NaAgNb2O6 (R3)

This crystal was built from NaLiNb2O6 (R3; itself made from LiNbO3 by substitution) by replacing Li by Ag.

The geometry is from PBEsol (Quantum ESPRESSO, 50 Ry cutoff) under symmetry constraints. Single-point runs followed with the hybrid HSE06@PBE (GPAW). Values from the machine-learned potential MACE-MPA-0 follow a separate relaxation.

Computing times, on virtual CPUs of a shared server
Method | k-points | One run
PBEsol (Quantum ESPRESSO) | 6×6×6 | 98 s on 6 CPUs
revTPSS (VASP) | 6×6×6 | not given
HSE06@PBE (GPAW) | 3×3×3 | not given
MACE-MPA-0 | n/a | under 1 s on 1 CPU
One run is the wall time to compute the 10-atom cell from scratch, at fixed geometry with those k-points, plus any analysis of its bands, orbitals and charges, which differs between methods.

The HSE06@PBE k-mesh misses a band edge, which was reached by a step of 0.11 eV along the PBEsol bands.

The crystal is trigonal (R3). Its primitive cell in extended XYZ format, in Å:
10
Lattice="2.7463 1.5856 4.588 -2.7463 1.5856 4.588 0 -3.1712 4.588" pbc="T T T"
Ag 0 0 3.397
O 1.543 0.472 5.579
O -1.18 1.101 5.579
O -0.363 -1.572 5.579
O 1.197 -1.128 7.868
O -1.575 -0.473 7.868
O 0.378 1.601 7.868
Na 0 0 10.467
Nb 0 0 0.046
Nb 0 0 6.909

Na has 6 O at 2.40 to 2.56 Å; Nb has 6 O at 1.89 to 2.11 Å; Ag has 3 O at 2.37 Å.

Property | Method and value
Band gap (eV) | PBEsol gives 1.96, HSE06@PBE gives 3.96
Formation energy (eV/atom) | PBEsol gives −2.238, MACE-MPA-0 gives −2.257
Volume per atom (Å³) | PBEsol gives 11.99, MACE-MPA-0 gives 12.72
Bulk modulus (GPa) | MACE-MPA-0 gives 105

In PBEsol the gap is indirect; the valence edge is mainly Ag d and O p; the conduction edge is mainly Nb d.

At 0 K, MACE-MPA-0 finds no imaginary vibration in a supercell of 80 atoms.